Relaxed structures: Sc4InN5

In Sc4InN5, every In atom was replaced by Al, Ga or Y. Each began in the structure of Sc4InN5, and the atoms and the lattice relaxed within its symmetry.

Sc4GaN5 (R-3m), held on the lattice of Sc4InN5, relaxed in PBEsol (VASP):
{"group": "R-3m", "cell": {"a": 3.198, "c": 38.844}, "sites": [["Ga", "3a", 0, 0, 0], ["N", "3b", 0, 0, 0.5], ["N", "6c", 0, 0, 0.0986], ["N", "6c", 0, 0, 0.3021], ["Sc", "6c", 0, 0, 0.2007], ["Sc", "6c", 0, 0, 0.3978]]}
